Relaxed structures: IrAl

In IrAl, one Ir atom in 16 was replaced by Rh or Pd. All runs used one cell of 32 atoms, in which the atoms and the lattice relaxed.

IrAl (Pm-3m), relaxed in rev-vdW-DF2 (VASP):
{"group": "Pm-3m", "cell": {"a": 3.007}, "sites": [["Al", "1b", 0.5, 0.5, 0.5], ["Ir", "1a", 0, 0, 0]]}

IrAl (Pm-3m), relaxed in mBEEF (VASP):
{"group": "Pm-3m", "cell": {"a": 2.969}, "sites": [["Al", "1b", 0.5, 0.5, 0.5], ["Ir", "1a", 0, 0, 0]]}

IrAl (Pm-3m), relaxed in r2SCAN+SOC (our DFT code):
{"group": "Pm-3m", "cell": {"a": 2.993}, "sites": [["Al", "1b", 0.5, 0.5, 0.5], ["Ir", "1a", 0, 0, 0]]}

IrAl (Pm-3m), relaxed in HSE12 (our DFT code):
{"group": "Pm-3m", "cell": {"a": 2.979}, "sites": [["Al", "1b", 0.5, 0.5, 0.5], ["Ir", "1a", 0, 0, 0]]}

Rh substituting for Ir in IrAl (Pm-3m), 1 in 16, relaxed in r2SCAN (our DFT code):
{"group": "Fm-3m", "cell": {"a": 11.97}, "sites": [["Al", "32f", 0.1246, 0.1246, 0.1246], ["Al", "32f", 0.1249, 0.1249, 0.3751], ["Ir", "4b", 0, 0, 0.5], ["Ir", "8c", 0.25, 0.25, 0.25], ["Ir", "24d", 0, 0.25, 0.25], ["Ir", "24e", 0, 0, 0.2501], ["Rh", "4a", 0, 0, 0]]}

Rh substituting for Ir in IrAl (Pm-3m), 1 in 16, relaxed in PBEsol (our DFT code):
{"group": "Fm-3m", "cell": {"a": 11.955}, "sites": [["Al", "32f", 0.1245, 0.1245, 0.1245], ["Al", "32f", 0.1249, 0.1249, 0.3751], ["Ir", "4b", 0, 0, 0.5], ["Ir", "8c", 0.25, 0.25, 0.25], ["Ir", "24d", 0, 0.25, 0.25], ["Ir", "24e", 0, 0, 0.2501], ["Rh", "4a", 0, 0, 0]]}

Rh substituting for Ir in IrAl (Pm-3m), 1 in 16, relaxed in mBEEF (VASP):
{"group": "Fm-3m", "cell": {"a": 11.875}, "sites": [["Al", "32f", 0.1247, 0.1247, 0.1247], ["Al", "32f", 0.1249, 0.1249, 0.3751], ["Ir", "4b", 0, 0, 0.5], ["Ir", "8c", 0.25, 0.25, 0.25], ["Ir", "24d", 0, 0.25, 0.25], ["Ir", "24e", 0, 0, 0.2501], ["Rh", "4a", 0, 0, 0]]}

Rh substituting for Ir in IrAl (Pm-3m), 1 in 16, relaxed in r2SCAN+SOC (our DFT code):
{"group": "Fm-3m", "cell": {"a": 11.969}, "sites": [["Al", "32f", 0.1246, 0.1246, 0.1246], ["Al", "32f", 0.1249, 0.1249, 0.3751], ["Ir", "4b", 0, 0, 0.5], ["Ir", "8c", 0.25, 0.25, 0.25], ["Ir", "24d", 0, 0.25, 0.25], ["Ir", "24e", 0, 0, 0.2501], ["Rh", "4a", 0, 0, 0]]}

Rh substituting for Ir in IrAl (Pm-3m), 1 in 16, relaxed in HSE06 (our DFT code):
{"group": "Fm-3m", "cell": {"a": 11.934}, "sites": [["Al", "32f", 0.1246, 0.1246, 0.1246], ["Al", "32f", 0.125, 0.125, 0.375], ["Ir", "4b", 0, 0, 0.5], ["Ir", "8c", 0.25, 0.25, 0.25], ["Ir", "24d", 0, 0.25, 0.25], ["Ir", "24e", 0, 0, 0.2501], ["Rh", "4a", 0, 0, 0]]}

Pd substituting for Ir in IrAl (Pm-3m), 1 in 16, relaxed in r2SCAN (our DFT code):
{"group": "Fm-3m", "cell": {"a": 11.99}, "sites": [["Al", "32f", 0.1245, 0.1245, 0.3755], ["Al", "32f", 0.1249, 0.1249, 0.1249], ["Ir", "4b", 0, 0, 0.5], ["Ir", "8c", 0.25, 0.25, 0.25], ["Ir", "24d", 0, 0.25, 0.25], ["Ir", "24e", 0, 0, 0.2509], ["Pd", "4a", 0, 0, 0]]}

Pd substituting for Ir in IrAl (Pm-3m), 1 in 16, relaxed in PBEsol (our DFT code):
{"group": "Fm-3m", "cell": {"a": 11.974}, "sites": [["Al", "32f", 0.1245, 0.1245, 0.3755], ["Al", "32f", 0.1249, 0.1249, 0.1249], ["Ir", "4b", 0, 0, 0.5], ["Ir", "8c", 0.25, 0.25, 0.25], ["Ir", "24d", 0, 0.25, 0.25], ["Ir", "24e", 0, 0, 0.2508], ["Pd", "4a", 0, 0, 0]]}

Pd substituting for Ir in IrAl (Pm-3m), 1 in 16, relaxed in rev-vdW-DF2 (VASP):
{"group": "Fm-3m", "cell": {"a": 12.041}, "sites": [["Al", "32f", 0.1245, 0.1245, 0.3755], ["Al", "32f", 0.1249, 0.1249, 0.1249], ["Ir", "4b", 0, 0, 0.5], ["Ir", "8c", 0.25, 0.25, 0.25], ["Ir", "24d", 0, 0.25, 0.25], ["Ir", "24e", 0, 0, 0.2506], ["Pd", "4a", 0, 0, 0]]}

Pd substituting for Ir in IrAl (Pm-3m), 1 in 16, relaxed in mBEEF (VASP):
{"group": "Fm-3m", "cell": {"a": 11.894}, "sites": [["Al", "32f", 0.1245, 0.1245, 0.3755], ["Al", "32f", 0.1249, 0.1249, 0.1249], ["Ir", "4b", 0, 0, 0.5], ["Ir", "8c", 0.25, 0.25, 0.25], ["Ir", "24d", 0, 0.25, 0.25], ["Ir", "24e", 0, 0, 0.251], ["Pd", "4a", 0, 0, 0]]}

Pd substituting for Ir in IrAl (Pm-3m), 1 in 16, relaxed in r2SCAN+SOC (our DFT code):
{"group": "Fm-3m", "cell": {"a": 11.988}, "sites": [["Al", "32f", 0.1245, 0.1245, 0.3755], ["Al", "32f", 0.1249, 0.1249, 0.1249], ["Ir", "4b", 0, 0, 0.5], ["Ir", "8c", 0.25, 0.25, 0.25], ["Ir", "24d", 0, 0.25, 0.25], ["Ir", "24e", 0, 0, 0.251], ["Pd", "4a", 0, 0, 0]]}

Pd substituting for Ir in IrAl (Pm-3m), 1 in 16, relaxed in HSE06 (our DFT code):
{"group": "Fm-3m", "cell": {"a": 11.958}, "sites": [["Al", "32f", 0.1245, 0.1245, 0.3755], ["Al", "32f", 0.1248, 0.1248, 0.1248], ["Ir", "4b", 0, 0, 0.5], ["Ir", "8c", 0.25, 0.25, 0.25], ["Ir", "24d", 0, 0.25, 0.25], ["Ir", "24e", 0, 0, 0.2514], ["Pd", "4a", 0, 0, 0]]}

Pd substituting for Ir in IrAl (Pm-3m), 1 in 16, relaxed in HSE12 (our DFT code):
{"group": "Fm-3m", "cell": {"a": 11.937}, "sites": [["Al", "32f", 0.1245, 0.1245, 0.3755], ["Al", "32f", 0.1248, 0.1248, 0.1248], ["Ir", "4b", 0, 0, 0.5], ["Ir", "8c", 0.25, 0.25, 0.25], ["Ir", "24d", 0, 0.25, 0.25], ["Ir", "24e", 0, 0, 0.2515], ["Pd", "4a", 0, 0, 0]]}

Pd substituting for Ir in IrAl (Pm-3m), 1 in 16, relaxed in optB88-vdW (CP2K):
{"group": "Fm-3m", "cell": {"a": 12.089}, "sites": [["Al", "32f", 0.1245, 0.1245, 0.3755], ["Al", "32f", 0.1249, 0.1249, 0.1249], ["Ir", "4b", 0, 0, 0.5], ["Ir", "8c", 0.25, 0.25, 0.25], ["Ir", "24d", 0, 0.25, 0.25], ["Ir", "24e", 0, 0, 0.2509], ["Pd", "4a", 0, 0, 0]]}
